Relaxed structures: CrPt6Ga

One point defect at a time was put into CrPt6Ga: Cr-on-Ga antisite; Pt vacancy (next to 4 Cr and 8 Pt). The perfect cell has 32 atoms. Its lattice was held, and the atoms relaxed.

A neutral Cr-on-Ga antisite in CrPt6Ga (P4/mmm), 32-atom cell, spin-polarized, relaxed in r2SCAN:
{"group": "I4/mmm", "cell": {"a": 7.814, "c": 15.595}, "sites": [["Cr", "2a", 0, 0, 0], ["Cr", "4d", 0, 0.5, 0.25], ["Cr", "4e", 0, 0, 0.249], ["Ga", "2b", 0, 0, 0.5], ["Ga", "4c", 0, 0.5, 0], ["Pt", "8f", 0.25, 0.25, 0.25], ["Pt", "8h", 0.2498, 0.2498, 0], ["Pt", "16n", 0, 0.2496, 0.3745], ["Pt", "16n", 0, 0.2498, 0.125]]}

A neutral Cr-on-Ga antisite in CrPt6Ga (P4/mmm), 32-atom cell, spin-polarized, relaxed in PBEsol:
{"group": "I4/mmm", "cell": {"a": 7.752, "c": 15.515}, "sites": [["Cr", "2a", 0, 0, 0], ["Cr", "4d", 0, 0.5, 0.25], ["Cr", "4e", 0, 0, 0.2497], ["Ga", "2b", 0, 0, 0.5], ["Ga", "4c", 0, 0.5, 0], ["Pt", "8f", 0.25, 0.25, 0.25], ["Pt", "8h", 0.2471, 0.2471, 0], ["Pt", "16n", 0, 0.2488, 0.1267], ["Pt", "16n", 0, 0.2499, 0.3734]]}

A neutral Pt vacancy (next to 4 Cr and 8 Pt) in CrPt6Ga (P4/mmm), 32-atom cell, spin-polarized, relaxed in r2SCAN:
{"group": "I4/mmm", "cell": {"a": 7.814, "c": 15.595}, "sites": [["Cr", "8h", 0.2431, 0.2431, 0.5], ["Ga", "8f", 0.25, 0.25, 0.25], ["Pt", "2a", 0, 0, 0], ["Pt", "4c", 0, 0.5, 0], ["Pt", "4d", 0, 0.5, 0.25], ["Pt", "4e", 0, 0, 0.2511], ["Pt", "16n", 0, 0.2451, 0.3792], ["Pt", "16n", 0, 0.2514, 0.1237]]}

A neutral Pt vacancy (next to 4 Cr and 8 Pt) in CrPt6Ga (P4/mmm), 32-atom cell, spin-polarized, relaxed in PBEsol:
{"group": "I4/mmm", "cell": {"a": 7.752, "c": 15.515}, "sites": [["Cr", "8h", 0.246, 0.246, 0], ["Ga", "8f", 0.25, 0.25, 0.25], ["Pt", "2b", 0, 0, 0.5], ["Pt", "4c", 0, 0.5, 0], ["Pt", "4d", 0, 0.5, 0.25], ["Pt", "4e", 0, 0, 0.2477], ["Pt", "16n", 0, 0.2444, 0.1176], ["Pt", "16n", 0, 0.2512, 0.377]]}
